Relaxed structures: InGa3N3Sb

Biaxial strain was applied to InGa3N3Sb in the (0001) plane. Positive strain is tensile. Indices refer to the conventional cell of the ordered crystal (P3m1). The atoms and the rest of the lattice relaxed, so that the only stress is the imposed one.

InGa3N3Sb (P3m1), unstable to distortion according to a learned potential, relaxed in rev-vdW-DF2 (VASP):
{"group": "P3m1", "cell": {"a": 3.203, "c": 14.366}, "sites": [["Ga", "1a", 0, 0, 0.1692], ["Ga", "1a", 0, 0, 0.8043], ["Ga", "1c", "2/3", "1/3", 0.9858], ["In", "1c", "2/3", "1/3", 0.6045], ["N", "1a", 0, 0, 0.9422], ["N", "1c", "2/3", "1/3", 0.1234], ["N", "1c", "2/3", "1/3", 0.7612], ["Sb", "1a", 0, 0, 0.3594]]}

InGa3N3Sb (P3m1), -2% biaxial strain in the (0001) plane, relaxed in rev-vdW-DF2 (VASP):
{"group": "P3m1", "cell": {"a": 3.139, "c": 14.478}, "sites": [["Ga", "1a", 0, 0, 0.1703], ["Ga", "1a", 0, 0, 0.8049], ["Ga", "1c", "2/3", "1/3", 0.9867], ["In", "1c", "2/3", "1/3", 0.6054], ["N", "1a", 0, 0, 0.9412], ["N", "1c", "2/3", "1/3", 0.1228], ["N", "1c", "2/3", "1/3", 0.76], ["Sb", "1a", 0, 0, 0.3586]]}

InGa3N3Sb (P3m1), -1% biaxial strain in the (0001) plane, relaxed in rev-vdW-DF2 (VASP):
{"group": "P3m1", "cell": {"a": 3.171, "c": 14.421}, "sites": [["Ga", "1a", 0, 0, 0.1698], ["Ga", "1a", 0, 0, 0.8046], ["Ga", "1c", "2/3", "1/3", 0.9863], ["In", "1c", "2/3", "1/3", 0.6049], ["N", "1a", 0, 0, 0.9417], ["N", "1c", "2/3", "1/3", 0.1231], ["N", "1c", "2/3", "1/3", 0.7606], ["Sb", "1a", 0, 0, 0.359]]}

InGa3N3Sb (P3m1), +1% biaxial strain in the (0001) plane, relaxed in rev-vdW-DF2 (VASP):
{"group": "P3m1", "cell": {"a": 3.235, "c": 14.315}, "sites": [["Ga", "1a", 0, 0, 0.1686], ["Ga", "1a", 0, 0, 0.8041], ["Ga", "1c", "2/3", "1/3", 0.9854], ["In", "1c", "2/3", "1/3", 0.6042], ["N", "1a", 0, 0, 0.9426], ["N", "1c", "2/3", "1/3", 0.1236], ["N", "1c", "2/3", "1/3", 0.7619], ["Sb", "1a", 0, 0, 0.3597]]}

InGa3N3Sb (P3m1), +2% biaxial strain in the (0001) plane, relaxed in rev-vdW-DF2 (VASP):
{"group": "P3m1", "cell": {"a": 3.267, "c": 14.268}, "sites": [["Ga", "1a", 0, 0, 0.1679], ["Ga", "1a", 0, 0, 0.804], ["Ga", "1c", "2/3", "1/3", 0.9849], ["In", "1c", "2/3", "1/3", 0.604], ["N", "1a", 0, 0, 0.943], ["N", "1c", "2/3", "1/3", 0.1237], ["N", "1c", "2/3", "1/3", 0.7626], ["Sb", "1a", 0, 0, 0.3598]]}

InGa3N3Sb (P3m1), +2% biaxial strain in the (0001) plane, other dimensions held, relaxed in rev-vdW-DF2 (VASP):
{"group": "P3m1", "cell": {"a": 3.267, "c": 14.369}, "sites": [["Ga", "1a", 0, 0, 0.1669], ["Ga", "1a", 0, 0, 0.8049], ["Ga", "1c", "2/3", "1/3", 0.9849], ["In", "1c", "2/3", "1/3", 0.606], ["N", "1a", 0, 0, 0.9431], ["N", "1c", "2/3", "1/3", 0.1228], ["N", "1c", "2/3", "1/3", 0.7636], ["Sb", "1a", 0, 0, 0.3577]]}
